Relaxed structures: PdCuIn4

Films of PdCuIn4 with (100) faces were cut to different thicknesses. Each has the bulk's composition, and bare surfaces. The in-plane lattice was held at the bulk's, and all atoms relaxed.

PdCuIn4 (I422), relaxed in r2SCAN:
{"group": "I422", "cell": {"a": 6.646, "c": 5.405}, "sites": [["Cu", "2b", 0, 0, 0.5], ["In", "8j", 0.1615, 0.3385, 0.75], ["Pd", "2a", 0, 0, 0]]}

The (100) surface of PdCuIn4 (I422), 6.6 Å film, relaxed in r2SCAN:
12
Lattice="6.6465 0 0 0 5.4036 0 0 0 18.4284" pbc="T T F"
In 1.359 1.388 6.389
In 5.287 4.015 6.389
Cu 3.323 0 7.839
Pd 3.323 2.702 7.817
In 5.593 1.334 8.422
In 1.054 4.07 8.422
In 2.27 1.368 10.006
In 4.377 4.036 10.006
Pd 0 0 10.611
Cu 0 2.702 10.59
In 4.682 1.313 12.039
In 1.964 4.09 12.039

The (100) surface of PdCuIn4 (I422), 6.6 Å film, relaxed in PBEsol:
12
Lattice="6.603 0 0 0 5.3579 0 0 0 18.4284" pbc="T T F"
In 1.297 1.381 6.426
In 5.306 3.976 6.426
Cu 3.301 0 7.794
Pd 3.301 2.679 7.788
In 5.549 1.326 8.463
In 1.054 4.032 8.463
In 2.247 1.353 9.965
In 4.356 4.005 9.965
Pd 0 0 10.64
Cu 0 2.679 10.635
In 4.599 1.297 12.002
In 2.004 4.06 12.002

The (100) surface of PdCuIn4 (I422), 9.9 Å film, relaxed in r2SCAN:
18
Lattice="6.6465 0 0 0 5.4036 0 0 0 21.7299" pbc="T T F"
In 1.331 1.34 6.599
In 5.315 4.064 6.599
Cu 3.323 0 7.848
Pd 3.323 2.702 7.825
In 5.594 1.342 8.555
In 1.053 4.061 8.555
In 2.175 1.364 9.924
In 4.472 4.04 9.924
Pd 0 0 10.865
Cu 0 2.702 10.865
In 4.472 1.364 11.806
In 2.175 4.04 11.806
In 1.053 1.342 13.175
In 5.594 4.061 13.175
Cu 3.323 0 13.882
Pd 3.323 2.702 13.905
In 5.315 1.34 15.131
In 1.331 4.064 15.131

The (100) surface of PdCuIn4 (I422), 9.9 Å film, relaxed in PBEsol:
18
Lattice="6.603 0 0 0 5.3579 0 0 0 21.7299" pbc="T T F"
In 1.287 1.343 6.627
In 5.316 4.015 6.627
Cu 3.301 0 7.824
Pd 3.301 2.679 7.818
In 5.547 1.328 8.586
In 1.056 4.03 8.586
In 2.176 1.348 9.92
In 4.427 4.01 9.92
Pd 0 0 10.865
Cu 0 2.679 10.865
In 4.427 1.348 11.81
In 2.176 4.01 11.81
In 1.056 1.328 13.144
In 5.547 4.03 13.144
Cu 3.301 0 13.906
Pd 3.301 2.679 13.912
In 5.316 1.343 15.103
In 1.287 4.015 15.103

The (100) surface of PdCuIn4 (I422), 13.2 Å film, relaxed in r2SCAN:
24
Lattice="6.6465 0 0 0 5.4036 0 0 0 25.0315" pbc="T T F"
In 1.302 1.416 6.389
In 5.344 3.987 6.389
Cu 3.323 0 7.722
Pd 3.323 2.702 7.715
In 5.617 1.322 8.496
In 1.029 4.082 8.496
In 2.161 1.37 9.812
In 4.485 4.033 9.812
Pd 0 0 10.878
Cu 0 2.702 10.885
In 4.39 1.361 11.871
In 2.256 4.042 11.871
In 1.067 1.341 13.16
In 5.579 4.063 13.16
Cu 3.323 0 14.147
Pd 3.323 2.702 14.154
In 5.484 1.331 15.219
In 1.162 4.072 15.219
In 2.294 1.38 16.536
In 4.352 4.024 16.536
Pd 0 0 17.316
Cu 0 2.702 17.309
In 4.625 1.285 18.642
In 2.021 4.118 18.642

The (100) surface of PdCuIn4 (I422), 13.2 Å film, relaxed in PBEsol:
24
Lattice="6.603 0 0 0 5.3579 0 0 0 25.0315" pbc="T T F"
In 1.261 1.388 6.454
In 5.342 3.97 6.454
Cu 3.301 0 7.724
Pd 3.301 2.679 7.724
In 5.568 1.318 8.545
In 1.035 4.04 8.545
In 2.168 1.354 9.832
In 4.435 4.004 9.832
Pd 0 0 10.882
Cu 0 2.679 10.887
In 4.362 1.347 11.885
In 2.241 4.011 11.885
In 1.061 1.332 13.147
In 5.542 4.026 13.147
Cu 3.301 0 14.144
Pd 3.301 2.679 14.149
In 5.47 1.325 15.2
In 1.133 4.033 15.2
In 2.266 1.361 16.486
In 4.337 3.997 16.486
Pd 0 0 17.308
Cu 0 2.679 17.308
In 4.562 1.291 18.577
In 2.041 4.067 18.577
